Relaxed structures: Ga2AlSb3

A uniaxial stress strained Ga2AlSb3 along [100]. Positive strain is tensile. Indices refer to the conventional cell of the ordered crystal (Imm2). On the cubic axes of the simpler crystal in which Al and Ga aren't told apart, [100] is of the type <110>. The atoms and the rest of the lattice relaxed, so that the only stress is the imposed one.

Ga2AlSb3 (Imm2), -1% uniaxial strain along [100], relaxed in PBEsol (VASP):
{"group": "Imm2", "cell": {"a": 4.299, "b": 13.014, "c": 6.15}, "sites": [["Al", "2a", 0, 0, 0.9997], ["Ga", "4d", 0, 0.3329, 0.9993], ["Sb", "2b", 0, 0.5, 0.7536], ["Sb", "4d", 0, 0.1676, 0.7491]]}

Ga2AlSb3 (Imm2), -2% uniaxial strain along [100], relaxed in PBEsol (VASP):
{"group": "Imm2", "cell": {"a": 4.255, "b": 13.019, "c": 6.177}, "sites": [["Al", "2a", 0, 0, 0.9989], ["Ga", "4d", 0, 0.3329, 0.9985], ["Sb", "2b", 0, 0.5, 0.7545], ["Sb", "4d", 0, 0.1676, 0.7498]]}

Ga2AlSb3 (Imm2), -3% uniaxial strain along [100], relaxed in PBEsol (VASP):
{"group": "Imm2", "cell": {"a": 4.212, "b": 13.025, "c": 6.204}, "sites": [["Al", "2a", 0, 0, 0.9981], ["Ga", "4d", 0, 0.3329, 0.9977], ["Sb", "2b", 0, 0.5, 0.7554], ["Sb", "4d", 0, 0.1676, 0.7506]]}

Ga2AlSb3 (Imm2), -3% uniaxial strain along [100], other dimensions held, relaxed in PBEsol (VASP):
{"group": "Imm2", "cell": {"a": 4.212, "b": 13.009, "c": 6.122}, "sites": [["Al", "2a", 0, 0, 0.0021], ["Ga", "4d", 0, 0.333, 0.0023], ["Sb", "2b", 0, 0.5, 0.2446], ["Sb", "4d", 0, 0.1677, 0.2494]]}
